Relaxed structures: W2S3Se

In a sheet of W2S3Se, every W atom was replaced by Nb, Mo or Sn. Each began in the structure of W2S3Se, and the atoms and the in-plane lattice relaxed within its symmetry.

A sheet of Nb2S3Se, relaxed in r2SCAN (VASP):
6
Lattice="3.3835 0 0 0 5.8669 0 0 0 16.3384" pbc="T T F"
S 2.538 0.471 6.515
S 0.846 3.447 6.612
Nb 2.538 2.371 8.076
Nb 0.846 5.451 8.087
S 2.538 0.484 9.649
Se 0.846 3.432 9.772

A sheet of Sn2S3Se, relaxed in PBEsol (VASP):
6
Lattice="3.6058 0 0 0 6.2405 0 0 0 16.352" pbc="T T F"
S 2.704 0.523 6.496
S 0.901 3.646 6.52
Sn 2.704 2.589 8.093
Sn 0.901 5.735 8.104
S 2.704 0.525 9.694
Se 0.901 3.634 9.843

A sheet of Sn2S3Se, relaxed in r2SCAN (VASP):
6
Lattice="3.6282 0 0 0 6.2803 0 0 0 16.352" pbc="T T F"
S 2.721 0.529 6.5
S 0.907 3.67 6.523
Sn 2.721 2.605 8.094
Sn 0.907 5.772 8.105
S 2.721 0.525 9.691
Se 0.907 3.657 9.837

A sheet of Sn2S3Se, held on the lattice of W2S3Se, relaxed in PBEsol (VASP):
6
Lattice="3.1771 0 0 0 5.4975 0 0 0 16.3032" pbc="T T F"
S 2.383 0.223 5.117
Sn 0.794 0.032 6.868
S 0.794 2.945 7.264
S 2.383 0.2 8.862
Sn 2.383 2.821 9.235
Se 0.794 2.951 11.27

A sheet of Sn2S3Se, held on the lattice of W2S3Se, relaxed in r2SCAN (VASP):
6
Lattice="3.2156 0 0 0 5.5642 0 0 0 16.3032" pbc="T T F"
S 2.412 0.246 5.155
Sn 0.804 5.539 6.866
S 0.804 3.027 7.312
S 2.412 0.246 8.823
Sn 2.412 2.776 9.266
Se 0.804 3.014 11.193
